Trigonal PbAl2SnO6 from first principles

PbAl2SnO6 was derived from BaAl2HfO6 (R32; itself made from LaAlO3 by substitution) by replacing Hf by Sn, then replacing Ba by Pb.

Structure relaxed by PBEsol in the program VASP. Also run on that structure: LAK (VASP). Relaxed separately: the machine-learned potential SevenNet-l3i5.

Computing times, on virtual CPUs of a shared server
Method | k-points | One run
PBEsol (VASP) | 7×7×7 | 3.2 min on 1 CPU
LAK (VASP) | 7×7×7 | 4.3 min on 2 CPUs
SevenNet-l3i5 | n/a | 1.2 s on 1 CPU
One run is the wall time to compute the 10-atom cell from scratch, at fixed geometry with those k-points, plus any analysis of its bands, orbitals and charges, which differs between methods.

A machine-learned potential finds that this structure, once disturbed, distorts and gains at least 68 meV per atom. The density of states is a broadened average over interpolated bands, and can be 20% or more from the value at the Fermi level itself. The orbitals' densities at the program's own Fermi level add up to more than the PBEsol density of states. Two such values in three are over 10% too low, and some by half. Spin-orbit coupling is left out of the properties listed below, though the crystal holds Pb.

Method | Band gap (eV) | Formation energy (eV/atom) | Volume per atom (Å³) | Density of states at E_F (states/eV per atom)
PBEsol | 0.00 | −2.102 | 10.63 | 0.09
SevenNet-l3i5 | n/a | −1.981 | 10.97 | n/a
LAK | 0.33 | n/a | n/a | n/a

It has no band gap in PBEsol, and the states at the Fermi level are mainly O p and Pb s.

At 0 K, SevenNet-l3i5 finds it unstable, with imaginary vibration at the zone centre (down to 204i cm⁻¹).

The crystal is trigonal (R32). Its primitive cell in extended XYZ format, in Å:
10
Lattice="2.6473 1.5284 4.3792 -2.6473 1.5284 4.3792 0 -3.0569 4.3792" pbc="T T T"
O 1.451 -0.544 4.379
O -1.196 -0.985 4.379
O -0.255 1.528 4.379
O 1.025 1.775 6.569
O -2.049 0 6.569
O 1.025 -1.775 6.569
Al 0 0 9.774
Al 0 0 3.364
Pb 0 0 0
Sn 0 0 6.569